Ba3SiS2O3 (R3m)

Ba3SiS2O3 was derived from Ba3SiO5 (P-43m) by replacing 40% of the O by S in an ordered pattern.

HSE06: hybrid DFT (VASP), gave the structure
r2SCAN: meta-GGA DFT (VASP), relaxed for itself
SevenNet-0+D3(BJ): machine-learned potential, relaxed for itself

Computing times, on virtual CPUs of a shared AMD EPYC server
Method | k-points | One run
HSE06 (VASP) | 3×3×3 | not given
r2SCAN (VASP) | 5×5×5 | not given
r2SCAN+D3(BJ) (our DFT code) | 5×5×5 | 79 s on 1 CPU
DD-r2SCANH (our DFT code) | 3×3×3 | 62 s on 1 CPU
SevenNet-0+D3(BJ) | n/a | under 1 s on 1 CPU
One run is the wall time to compute the 9-atom cell from scratch, at fixed geometry with those k-points, plus any analysis of its bands, orbitals and charges, which differs between methods. One run of DD-r2SCANH (our DFT code) leaves out the run for its permittivity. Semilocal runs correct the energies, forces and stresses of HSE06 (VASP) for a coarse k-mesh, and a single run's time leaves them out.

A machine-learned potential finds that this structure, once disturbed, distorts and gains at least 84 meV per atom. The formation energy's elemental references include the S8 molecule. Optical values are for the mean permittivity over polarisations, from direct transitions, broadened by 0.1 eV or more, and lack excitons, local fields and phonons. They have a k-mesh of their own (8×8×8), which can leave them a few per cent off. For HSE06 they come from its own bands, often on a coarser mesh. The onset of absorption is not the band gap. In tests on known crystals, it was typically 23% too low in PBEsol and 8% too low in r2SCAN, but 9% too high with the hybrid HSE06. In tests on transparent crystals, the index at 589 nm was typically 11% too high in PBEsol and 6% too high in r2SCAN, and 3 or 4% off with the hybrid HSE06. The HSE06 k-mesh is coarse, which can put its gap about 0.05 eV off.

The crystal is trigonal, R3m (No. 160, hexagonal axes), with a = 8.286 Å, c = 10.747 Å. Its sites are S 3a (0, 0, 0.5074), 3a (0, 0, 0.1743); O 9b (0.5573, 0.1145, 0.2598); Si 3a (0, 0, 0.9710); Ba 9b (0.5069, 0.0139, 0.0226). Ba has 3 O at 2.65 to 3.05 and 3 S at 2.98 to 3.17 Å; Si has 3 O at 1.64 and 1 S at 2.19 Å.

Band gap (eV): HSE06 gives 4.22, r2SCAN gives 3.51
Formation energy (eV/atom): HSE06 gives −2.503, r2SCAN gives −2.629, SevenNet-0+D3(BJ) gives −2.492
Volume per atom (Å³): HSE06 gives 23.67, r2SCAN gives 23.56, SevenNet-0+D3(BJ) gives 23.18
Onset of strong absorption (10 per μm), in eV: HSE06 gives 4.51, r2SCAN gives 3.84
Reflectance at 589 nm (%): HSE06 gives 10.3, r2SCAN gives 12.2
Refractive index at 589 nm: HSE06 gives 1.94, r2SCAN gives 2.07

In HSE06 the gap is direct; the valence edge is mainly S p.

At 0 K, SevenNet-0+D3(BJ) finds it unstable against strain.